Crystal record: Li2AuNiO4 (I-4m2)

The starting structure is that of Li2NiCuO4 (I-4m2), with Cu replaced by Au.

Method
Quantum ESPRESSO relaxed the cell in PBE, with GBRV 1.5 ultrasoft PBE pseudopotentials, cutoffs of 45 Ry for the orbitals and 360 Ry for the density, and Gaussian smearing of 0.1 eV. A copy was also relaxed with the machine-learned potential MACE-MPA-0.

Computing times, on virtual CPUs of a shared server
Method | k-points | One run
PBE (Quantum ESPRESSO) | 11×11×11 | 2.5 min on 8 CPUs
r2SCAN (VASP) | 11×11×11 | not given
MACE-MPA-0 | n/a | under 1 s on 1 CPU
One run is the wall time to compute the 8-atom cell from scratch, at fixed geometry with those k-points, plus any analysis of its bands, orbitals and charges, which differs between methods.

The density of states is a broadened average over interpolated bands, and can be 20% or more from the value at the Fermi level itself. The properties listed below are for a state with no moment on Ni.

Structure
The crystal is tetragonal (I-4m2). Its primitive cell in POSCAR format:
Li2AuNiO4
1.0
-2.1574 2.1574 4.2344
2.1574 -2.1574 4.2344
2.1574 2.1574 -4.2344
Li O Ni Au
2 4 1 1
Direct
0.25 0.75 0.5
0 0 0
0.5066 0.0066 0.5
0.9934 0.4934 0.5
0.7241 0.7241 0
0.2759 0.2759 0
0.5 0.5 0
0.75 0.25 0.5

Properties
Property | PBE | MACE-MPA-0
Formation energy (eV/atom) | −0.919 | n/a
Volume per atom (Å³) | 9.85 | 9.86
Bulk modulus (GPa) | n/a | 114
Density of states at E_F (states/eV per atom) | 0.29 | n/a

It has no band gap in PBE, and the states at the Fermi level are mainly Ni d and O p.

Stability
At 0 K, MACE-MPA-0 finds it unstable, with imaginary vibration in a supercell of 64 atoms (down to 163i cm⁻¹).